Relaxed structures: V2O5

In V2O5, one V atom in 8 (5-fold site) was replaced by Ca or Re. All runs used one cell of 28 atoms, in which the atoms and the lattice relaxed.

V2O5 (P-1), relaxed in rVV10:
{"group": "P-1", "cell": {"a": 4.282, "b": 6.622, "c": 6.723, "alpha": 75.45, "beta": 89.83, "gamma": 89.01}, "sites": [["O", "2i", 0.0008, 0.6887, 0.0535], ["O", "2i", 0.0022, 0.616, 0.6131], ["O", "2i", 0.0057, 0.9601, 0.2988], ["O", "2i", 0.4782, 0.688, 0.3185], ["O", "2i", 0.4836, 0.7719, 0.7898], ["V", "2i", 0.1044, 0.6904, 0.3167], ["V", "2i", 0.1081, 0.7746, 0.7922]]}

Ca substituting for V (5-fold site) in V2O5 (P-1), 1 in 8, spin-polarized, relaxed in rVV10:
28
Lattice="-7.2641 -0.4368 -3.1569 6.4413 -0.5936 -4.7937 -2.0884 -7.1696 -3.046" pbc="T T T"
O -0.794 -6.766 -9.476
O 2.287 -7.454 -7.792
V 0.997 -2.994 -7.669
O 0.859 -5.129 -7.647
O -0.958 -3.055 -7.606
O -2.305 -5.754 -7.425
V -4.101 -5.709 -7.447
O -3.89 -3.69 -7.382
O -4.323 -7.391 -6.854
V -0.621 -5.959 -6.835
O -5.96 -5.337 -6.809
O -0.316 -7.567 -6.658
V -7.45 -6.183 -6.292
O 1.148 -2.73 -6.064
O 2.846 -5.408 -5.882
O -2.708 -2.07 -5.755
O -0.605 -5.338 -5.295
O -3.858 -5.236 -5.051
V 4.607 -2.102 -4.786
O -6.252 -3.22 -4.527
V -2.393 -1.989 -4.12
O -0.955 -2.761 -3.917
Ca 1.242 -2.558 -3.711
O -5.226 -0.787 -3.618
V -3.73 -5.193 -3.426
O -3.717 -3.055 -3.355
O -1.972 -5.266 -3.151
O -1.962 -1.704 -1.604

Re substituting for V (5-fold site) in V2O5 (P-1), 1 in 8, spin-polarized, relaxed in rVV10:
28
Lattice="-7.0805 -0.4459 -3.3236 6.2317 -0.5325 -4.9208 -2.0796 -7.035 -3.1396" pbc="T T T"
O -0.897 -6.311 -9.776
O 2.18 -7.264 -8
O 0.695 -4.992 -7.92
O -0.997 -2.844 -7.826
V -4.07 -5.544 -7.695
V 0.812 -3.016 -7.654
O -2.27 -5.455 -7.51
V -0.641 -6.055 -7.228
O -4.403 -7.169 -6.964
V -7.339 -6.095 -6.425
O 1.014 -2.862 -6.038
O 2.815 -5.318 -5.948
O -2.661 -1.998 -5.723
O -0.412 -5.959 -5.633
O -5.761 -2.77 -5.44
O -3.887 -5.071 -5.252
V 4.451 -1.958 -4.994
O 1.442 -0.787 -4.381
O 3.025 -3.018 -4.278
V -2.364 -1.879 -4.147
O -0.693 -2.515 -3.993
O 1.118 -4.539 -3.845
Re 1.171 -2.561 -3.799
V -3.717 -4.989 -3.655
O -1.909 -5.185 -3.446
O -3.624 -3.006 -3.395
O -5.122 -0.813 -3.436
O -1.874 -1.769 -1.651
